Computed properties of Lu2SeO5 (Aem2)

This crystal was modelled from Bi2SeO5 (Aem2) by replacing Bi by Lu.

Method
Our DFT code relaxed the cell in r2SCAN+D3(BJ), with our DFT code's soft PAW datasets, plane waves to 500 eV, Gaussian smearing of 0.02 eV. That geometry also served for the hybrid HSE06+D3(BJ) (VASP). A copy was also relaxed with rVV10 (our DFT code) and the machine-learned potential MACE-MPA-0+D3(BJ).

Computing times, on virtual CPUs of a shared AMD EPYC server
Method | k-points | One run
r2SCAN+D3(BJ) (our DFT code) | 2×4×4 | 2.7 min on 6 CPUs
r2SCAN+D3(BJ) (VASP) | 2×4×4 | not given
rVV10 (our DFT code) | 2×4×4 | 3.4 min on 2 CPUs
r2SCAN+rVV10 (our DFT code) | 2×4×4 | 3.2 min on 2 CPUs
r2SCANh (our DFT code) | 1×2×2 | 99 s on 2 CPUs
HSE06+D3(BJ) (VASP) | 1×2×2 | not given
MACE-MPA-0+D3(BJ) | n/a | 1.6 s on 1 CPU
One run is the wall time to compute the 32-atom cell from scratch, at fixed geometry with those k-points, plus any analysis of its bands, orbitals and charges, which differs between methods.

A machine-learned potential finds that this structure, once disturbed, distorts and gains at least 28 meV per atom.

Properties
Property | r2SCAN+D3(BJ) | HSE06+D3(BJ) | rVV10 | MACE-MPA-0+D3(BJ)
Band gap (eV) | 3.34 | 4.47 | 2.63 | n/a
Formation energy (eV/atom) | −2.763 | n/a | −2.653 | −2.859
Volume per atom (Å³) | 13.57 | n/a | 14.13 | 13.45
Harmonic-mean electron mass (m_e) | 1.629 | n/a | n/a | n/a
Harmonic-mean hole mass (m_e) | 1.94 | n/a | 1.86 | n/a

In r2SCAN+D3(BJ) the valence edge is mainly O p; the conduction edge is mainly Se p and O p.

Structure
The crystal is orthorhombic, Aem2 (No. 39), with a = 10.526 Å, b = 15.652 Å, c = 5.272 Å. Its sites are O 4a (0, 0, 0.200), 4c (0.2107, 1/4, 0.319), 8d (0.0089, 0.1647, 0.706), 8d (0.2575, 0.0484, 0.146), 8d (0.7177, 0.1542, 0.258), 8d (0.4476, 0.1621, 0.144); Se 8d (0.6290, 0.0886, 0.454); Lu 4c (0.1042, 1/4, 0.970), 4c (0.3801, 1/4, 0.475), 8d (0.1061, 0.0856, 0.447). Se has 3 O at 1.69 to 1.73 Å.